Crystal record: CoAl5 (P2/m)

The starting structure is that of Al (Fm-3m), with 1/6 of the Al replaced by Co in one ordered arrangement.

Method
We optimised the atoms and lattice with plane-wave PBE in VASP, keeping the symmetry. For comparison we relaxed it with the machine-learned potential PET-OMat-S.

Computing times, on virtual CPUs of a shared server
Method | k-points | One run
PBE (VASP) | 8×14×6 | 4.7 min on 1 CPU
revTPSS (VASP) | 8×14×6 | 13 min on 4 CPUs
PET-OMat-S | n/a | under 1 s on 1 CPU
One run is the wall time to compute the 6-atom cell from scratch, at fixed geometry with those k-points, plus any analysis of its bands, orbitals and charges, which differs between methods.

The density of states is a broadened average over interpolated bands, and can be 20% or more from the value at the Fermi level itself. The properties listed below are for a state with no moment on Co.

Structure
data_CoAl5
_symmetry_space_group_name_H-M 'P2/m'
_symmetry_Int_Tables_number 10
_cell_length_a 4.76
_cell_length_b 2.838
_cell_length_c 6.519
_cell_angle_alpha 90
_cell_angle_beta 90.85
_cell_angle_gamma 90
loop_
_atom_site_label
_atom_site_fract_x
_atom_site_fract_y
_atom_site_fract_z
Al1 0.8292 0 0.1664
Al2 0.3456 0.5 0.192
Al3 0 0.5 0.5
Co1 0.5 0 0.5

Properties
Property | PBE | PET-OMat-S
Formation energy (eV/atom) | −0.138 | −0.122
Volume per atom (Å³) | 14.68 | 14.68
Bulk modulus (GPa) | n/a | 100
Density of states at E_F (states/eV per atom) | 0.38 | n/a

It has no band gap in PBE. The force field EAM has no result, as it relaxes the parent to another structure.

Stability
At 0 K, PET-OMat-S finds no imaginary vibration in a supercell of 24 atoms.